Relaxed structures: Co4Ni3

Films of Co4Ni3 with (100) faces were cut to different thicknesses. Each has the bulk's composition, and bare surfaces. Indices refer to the conventional cell of the ordered crystal (Immm). On the cubic axes of the simpler crystal in which Co and Ni aren't told apart, (100) is of the type {110}. The in-plane lattice was held at the bulk's, and all atoms relaxed.

Co4Ni3 (Immm), spin-polarized, relaxed in r2SCAN:
{"group": "Immm", "cell": {"a": 2.423, "b": 3.597, "c": 17.096}, "sites": [["Co", "4i", 0, 0, 0.286], ["Co", "4i", 0, 0, 0.4284], ["Ni", "2a", 0, 0, 0], ["Ni", "4i", 0, 0, 0.1423]]}

The (100) surface of Co4Ni3 (Immm), 3.6 Å film, spin-polarized, relaxed in r2SCAN:
21
Lattice="17.0957 0 0 0 3.5967 0 0 0 15.4288" pbc="T T F"
Co 1.219 1.798 6.606
Co 3.693 1.798 6.603
Ni 6.119 1.798 6.573
Ni 8.548 1.798 6.573
Ni 10.977 1.798 6.573
Co 13.403 1.798 6.603
Co 15.876 1.798 6.606
Ni 0 0 7.714
Ni 2.41 0 7.714
Co 4.863 0 7.714
Co 7.333 0 7.714
Co 9.763 0 7.714
Co 12.233 0 7.714
Ni 14.686 0 7.714
Co 1.219 1.798 8.823
Co 3.693 1.798 8.825
Co 13.403 1.798 8.825
Co 15.876 1.798 8.823
Ni 6.119 1.798 8.856
Ni 8.548 1.798 8.856
Ni 10.977 1.798 8.856

The (100) surface of Co4Ni3 (Immm), 3.6 Å film, spin-polarized, relaxed in PBEsol:
21
Lattice="17.0379 0 0 0 3.5168 0 0 0 15.4288" pbc="T T F"
Co 1.229 1.758 6.605
Co 3.673 1.758 6.603
Ni 6.095 1.758 6.568
Ni 8.519 1.758 6.579
Ni 10.943 1.758 6.568
Co 13.365 1.758 6.603
Co 15.809 1.758 6.605
Ni 0 0 7.714
Ni 2.432 0 7.714
Co 4.859 0 7.714
Co 7.296 0 7.714
Co 9.742 0 7.714
Co 12.179 0 7.714
Ni 14.606 0 7.714
Co 1.229 1.758 8.824
Co 3.673 1.758 8.826
Ni 8.519 1.758 8.85
Co 13.365 1.758 8.826
Co 15.809 1.758 8.824
Ni 6.095 1.758 8.861
Ni 10.943 1.758 8.861

The (100) surface of Co4Ni3 (Immm), 4.9 Å film, spin-polarized, relaxed in r2SCAN:
28
Lattice="17.0957 0 0 0 3.5967 0 0 0 16.6431" pbc="T T F"
Ni 6.124 1.798 6.564
Ni 8.548 1.798 6.562
Ni 10.972 1.798 6.564
Co 1.222 1.798 6.671
Co 3.688 1.798 6.672
Co 13.408 1.798 6.672
Co 15.874 1.798 6.671
Ni 2.43 0 7.639
Co 4.899 0 7.647
Co 7.331 0 7.618
Co 9.764 0 7.618
Co 12.197 0 7.647
Ni 14.665 0 7.639
Ni 0 0 7.664
Co 1.216 1.798 9.025
Co 3.649 1.798 8.996
Ni 6.118 1.798 9.004
Ni 8.548 1.798 8.979
Ni 10.978 1.798 9.004
Co 13.447 1.798 8.996
Co 15.879 1.798 9.025
Co 4.86 0 9.971
Co 7.326 0 9.973
Co 9.77 0 9.973
Co 12.236 0 9.971
Ni 0 0 10.081
Ni 2.424 0 10.079
Ni 14.672 0 10.079

The (100) surface of Co4Ni3 (Immm), 4.9 Å film, spin-polarized, relaxed in PBEsol:
28
Lattice="17.0379 0 0 0 3.5168 0 0 0 16.6431" pbc="T T F"
Ni 6.094 1.758 6.566
Ni 8.519 1.758 6.57
Ni 10.943 1.758 6.566
Co 1.224 1.758 6.657
Co 3.677 1.758 6.654
Co 13.361 1.758 6.654
Co 15.814 1.758 6.657
Co 4.864 0 7.647
Co 7.299 0 7.639
Co 9.738 0 7.639
Co 12.174 0 7.647
Ni 0 0 7.661
Ni 2.422 0 7.655
Ni 14.616 0 7.655
Co 1.22 1.758 9.004
Co 3.655 1.758 8.996
Ni 6.097 1.758 8.988
Ni 8.519 1.758 8.982
Ni 10.941 1.758 8.988
Co 13.383 1.758 8.996
Co 15.818 1.758 9.004
Co 4.842 0 9.989
Co 7.295 0 9.986
Co 9.743 0 9.986
Co 12.196 0 9.989
Ni 0 0 10.073
Ni 2.424 0 10.077
Ni 14.613 0 10.077

The (100) surface of Co4Ni3 (Immm), 6.1 Å film, spin-polarized, relaxed in r2SCAN:
35
Lattice="17.0957 0 0 0 3.5967 0 0 0 17.8575" pbc="T T F"
Co 1.223 1.798 6.616
Co 3.693 1.798 6.635
Ni 6.125 1.798 6.592
Ni 8.548 1.798 6.591
Ni 10.971 1.798 6.592
Co 13.403 1.798 6.635
Co 15.873 1.798 6.616
Ni 0 0 7.663
Ni 2.417 0 7.652
Co 4.869 0 7.677
Co 7.321 0 7.69
Co 9.774 0 7.69
Co 12.226 0 7.677
Ni 14.679 0 7.652
Co 1.214 1.798 8.929
Co 3.635 1.798 8.929
Ni 6.101 1.798 8.929
Ni 8.548 1.798 8.929
Ni 10.995 1.798 8.929
Co 13.461 1.798 8.929
Co 15.881 1.798 8.929
Ni 0 0 10.195
Ni 2.417 0 10.206
Co 4.869 0 10.181
Co 7.321 0 10.168
Co 9.774 0 10.168
Co 12.226 0 10.181
Ni 14.679 0 10.206
Co 1.223 1.798 11.242
Co 3.693 1.798 11.223
Co 13.403 1.798 11.223
Co 15.873 1.798 11.242
Ni 6.125 1.798 11.265
Ni 8.548 1.798 11.266
Ni 10.971 1.798 11.265

The (100) surface of Co4Ni3 (Immm), 6.1 Å film, spin-polarized, relaxed in PBEsol:
35
Lattice="17.0379 0 0 0 3.5168 0 0 0 17.8575" pbc="T T F"
Co 1.227 1.758 6.61
Co 3.68 1.758 6.618
Ni 6.097 1.758 6.584
Ni 8.519 1.758 6.591
Ni 10.941 1.758 6.584
Co 13.358 1.758 6.618
Co 15.81 1.758 6.61
Ni 0 0 7.645
Ni 2.415 0 7.649
Ni 14.623 0 7.649
Co 4.846 0 7.674
Co 7.293 0 7.691
Co 9.745 0 7.691
Co 12.192 0 7.674
Co 1.212 1.758 8.929
Co 3.642 1.758 8.929
Ni 6.083 1.758 8.929
Ni 8.519 1.758 8.929
Ni 10.955 1.758 8.929
Co 13.396 1.758 8.929
Co 15.826 1.758 8.929
Ni 0 0 10.212
Ni 2.415 0 10.209
Co 4.846 0 10.183
Co 7.293 0 10.167
Co 9.745 0 10.167
Co 12.192 0 10.183
Ni 14.623 0 10.209
Co 1.227 1.758 11.248
Co 3.68 1.758 11.239
Co 13.358 1.758 11.239
Co 15.81 1.758 11.248
Ni 6.097 1.758 11.274
Ni 8.519 1.758 11.266
Ni 10.941 1.758 11.274
